Crystal record: Ba2AlP2 (Cmc21)

This crystal was built from Ba2InP2 (Cmc21) by replacing In by Al.

Method
Structure relaxed by r2SCAN in the program VASP. Relaxed separately: PBEsol (VASP) and the machine-learned potential PET-OMat-S.

Computing times, on virtual CPUs of a shared Intel Xeon server
Method | k-points | One run
r2SCAN (VASP) | 7×7×4 | not given
r2SCAN (GPAW) | 7×7×4 | 6.7 min on 8 CPUs
PBEsol (VASP) | 7×7×4 | not given
rMS-RPBEl (VASP) | 7×7×4 | not given
HSE06 (VASP) | 8×8×4 | not given
PET-OMat-S | n/a | under 1 s on 1 CPU
One run is the wall time to compute the 10-atom cell from scratch, at fixed geometry with those k-points, plus any analysis of its bands, orbitals and charges, which differs between methods. HSE06 (VASP) takes its exact exchange from every second k-point along each axis.

The formation energy's elemental references include orthorhombic P. The density of states is a broadened average over interpolated bands, and can be 20% or more from the value at the Fermi level itself.

Structure
The crystal is orthorhombic (Cmc21). Its primitive cell in POSCAR format:
Ba2AlP2
1.0
-4.2023 0 0
-2.1011 7.9079 0
0 0 -9.222
P Al Ba
4 2 4
Direct
0.8301 0.3398 0.2776
0.1699 0.6602 0.7776
0.5446 0.9109 0.2249
0.4554 0.0891 0.7249
0.5951 0.8099 0.8031
0.4049 0.1901 0.3031
0.96 0.08 0.9975
0.04 0.92 0.4975
0.8092 0.3816 0.6294
0.1908 0.6184 0.1294

Stability
At 0 K, PET-OMat-S finds no imaginary vibration in a supercell of 80 atoms.

Properties
Property | r2SCAN | PBEsol | PET-OMat-S
Formation energy (eV/atom) | −1.036 | −0.893 | −0.863
Volume per atom (Å³) | 30.65 | 29.24 | 30.92
Bulk modulus (GPa) | n/a | n/a | 33
Density of states at E_F (states/eV per atom) | 0.31 | 0.35 | n/a

It has no band gap in r2SCAN. It has none in HSE06 either.